Crystal record: SbBN2 (P-62m)

SbBN2 was built from AlBN2 (P-62m; itself made from BN by substitution) by replacing Al by Sb.

Structure relaxed by rev-vdW-DF2 in the program VASP.

Computing times, on virtual CPUs of a shared server
Method | k-points | One run
rev-vdW-DF2 (VASP) | 7×7×5 | 2 min on 1 CPU
r2SCAN (VASP) | 7×7×5 | 4.1 min on 1 CPU
One run is the wall time to compute the 12-atom cell from scratch, at fixed geometry with those k-points, plus any analysis of its bands, orbitals and charges, which differs between methods.

The cell's proportions changed by 24% as it relaxed. A machine-learned potential finds that this structure, once disturbed, distorts and gains at least 492 meV per atom. The density of states is a broadened average over interpolated bands, and can be 20% or more from the value at the Fermi level itself.

Property | rev-vdW-DF2
Formation energy (eV/atom) | 0.337
Volume per atom (Å³) | 12.23
Density of states within 0.4 eV of E_F (states/eV per atom) | 0.37

It has no band gap in rev-vdW-DF2, and the states at the Fermi level are mainly N p and Sb p.

In rev-vdW-DF2 it is unstable against its elements.

data_SbBN2
_symmetry_space_group_name_H-M 'P-62m'
_symmetry_Int_Tables_number 189
_cell_length_a 5.437
_cell_length_b 5.437
_cell_length_c 5.73
_cell_angle_alpha 90
_cell_angle_beta 90
_cell_angle_gamma 120
loop_
_atom_site_label
_atom_site_fract_x
_atom_site_fract_y
_atom_site_fract_z
B1 0.3333 0.6667 0.5
B2 0 0 0
N1 0 0.4438 0.5
N2 0 0.7407 0
Sb1 0.3333 0.6667 0
Sb2 0 0 0.5